Relaxed structures: InGaAlP3

One point defect at a time was put into InGaAlP3: P vacancy (next to 2 Al and 2 Ga); In vacancy. The perfect cell has 30 atoms. Its lattice was held, and the atoms relaxed.

A neutral P vacancy (next to 2 Al and 2 Ga) in InGaAlP3 (Imm2), 30-atom cell, relaxed in PBEsol (Quantum ESPRESSO):
29
Lattice="7.8945 3.9546 0 3.9473 -7.9093 0 5.9209 -1.9773 -8.4121" pbc="T T T"
P 7.932 -5.894 -7.203
P 11.776 -5.93 -7.209
P 15.789 -5.932 -7.152
P 7.96 -1.979 -7.209
P 11.805 -2.015 -7.203
In 7.927 -7.879 -5.625
In 11.866 -3.981 -5.604
In 7.87 -3.928 -5.604
In 7.895 0 -5.604
In 11.809 -0.03 -5.625
P 9.868 -3.955 -4.055
P 13.865 -3.984 -4.009
P 5.871 -3.925 -4.009
P 5.906 -0.038 -3.987
P 9.883 0.038 -3.987
Al 5.921 -5.932 -2.733
Al 9.905 -5.923 -2.731
Al 9.831 -1.987 -2.731
Al 5.778 -1.983 -2.604
Al 10.011 1.983 -2.604
P 3.928 -5.969 -1.414
P 7.914 -5.895 -1.414
P 7.83 -1.975 -1.375
P 7.959 1.975 -1.375
Ga 3.93 -3.859 -0.283
Ga 3.965 -0.096 -0.283
Ga 7.879 -3.951 -0.039
Ga 11.858 -3.958 -0.039
Ga 7.895 0 -0.038

A neutral In vacancy in InGaAlP3 (Imm2), 30-atom cell, spin-polarized, relaxed in PBEsol (Quantum ESPRESSO):
29
Lattice="7.8945 3.9546 0 3.9473 -7.9093 0 5.9209 -1.9773 -8.4121" pbc="T T T"
P 7.862 -6.036 -7.135
P 11.874 -5.828 -7.135
P 7.895 -1.977 -7.131
P 11.834 -1.543 -7.118
P 11.849 1.543 -7.118
In 7.936 -8.155 -5.64
In 7.68 -4.001 -5.568
In 11.8 -3.709 -5.64
In 8.109 0.046 -5.568
P 5.541 -3.959 -4.109
P 13.815 -3.955 -4.084
P 9.78 -3.914 -4.068
P 6.009 -0.041 -4.068
P 10.248 0.004 -4.109
Al 5.854 -5.904 -2.774
Al 9.868 -5.932 -2.778
Al 9.935 1.95 -2.774
Al 5.905 -2.039 -2.739
Al 9.884 -1.915 -2.739
P 7.852 -5.912 -1.467
P 7.937 1.957 -1.467
P 7.895 -1.977 -1.389
P 3.926 -5.969 -1.343
P 3.968 -1.941 -1.343
Ga 7.944 -3.985 -0.062
Ga 7.845 0.031 -0.062
Ga 3.947 -3.955 -0.027
Ga 3.967 0.07 -0.042
Ga 7.874 3.885 -0.042
